Relaxed structures: In2AlPAs2

Films of In2AlPAs2 with (010) faces were cut to different thicknesses. Each has the bulk's composition, and bare surfaces. Indices refer to the conventional cell of the ordered crystal (Cm). The in-plane lattice was held at the bulk's, and all atoms relaxed.

In2AlPAs2 (Cm), relaxed in LDA (GPAW):
{"group": "Cm", "cell": {"a": 13.602, "b": 4.119, "c": 5.812, "beta": 115.13}, "sites": [["Al", "2a", 0.1709, 0, 0.4162], ["As", "2a", 0.0067, 0, 0.0197], ["As", "2a", 0.1675, 0.5, 0.6434], ["In", "2a", 0.3305, 0.5, 0.0904], ["In", "2a", 0.4982, 0, 0.7434], ["P", "2a", 0.3262, 0, 0.337]]}

The (010) surface of In2AlPAs2 (Cm), 4.1 Å film, relaxed in LDA (GPAW):
12
Lattice="12.3146 0.0002 0 -0.0164 5.8116 0 0 0 15.0648" pbc="T T F"
As 6.289 2.614 6.209
As 2.021 2.812 6.154
P 10.141 2.616 6.399
In 4.089 1.668 7.183
Al 8.232 1.675 7.308
In 12.293 1.691 7.262
Al 2.066 4.58 7.757
In 6.127 4.597 7.802
In 10.238 4.574 7.882
P 3.975 5.522 8.666
As 0.124 5.52 8.855
As 8.17 5.718 8.91

The (010) surface of In2AlPAs2 (Cm), 6.2 Å film, relaxed in LDA (GPAW):
18
Lattice="12.3146 0.0002 0 -0.0164 5.8116 0 0 0 17.1296" pbc="T T F"
As 6.261 2.882 6.203
P 10.131 2.862 6.295
As 2.06 3.068 6.314
In 4.119 1.607 6.871
Al 8.238 1.696 6.911
In 12.257 1.694 6.86
Al 2.097 4.117 8.565
In 6.12 4.092 8.565
In 10.213 4.054 8.565
As 0.065 5.529 8.565
P 4.016 5.532 8.565
As 8.187 5.722 8.565
Al 8.238 1.696 10.218
In 4.119 1.607 10.259
In 12.257 1.694 10.27
P 10.131 2.862 10.835
As 2.06 3.068 10.815
As 6.261 2.882 10.927

The (010) surface of In2AlPAs2 (Cm), 8.3 Å film, relaxed in LDA (GPAW):
24
Lattice="12.3146 0.0002 0 -0.0164 5.8116 0 0 0 19.1945" pbc="T T F"
As 6.277 2.868 6.189
P 10.122 2.863 6.308
As 2.055 3.059 6.255
In 4.119 1.689 6.984
In 12.257 1.759 6.97
Al 8.239 1.751 7.051
Al 2.089 4.229 8.4
In 6.129 4.221 8.427
In 10.211 4.155 8.475
As 0.067 5.595 8.605
P 4.005 5.597 8.596
As 8.195 5.803 8.702
As 2.046 2.897 10.492
As 6.232 2.69 10.589
P 10.171 2.691 10.599
In 4.062 1.249 10.719
Al 8.254 1.323 10.795
In 12.295 1.315 10.767
Al 2.074 4.656 12.144
In 10.268 4.595 12.21
In 6.091 4.664 12.224
As 8.22 0.154 12.94
P 3.956 5.768 12.887
As 0.112 5.774 13.005
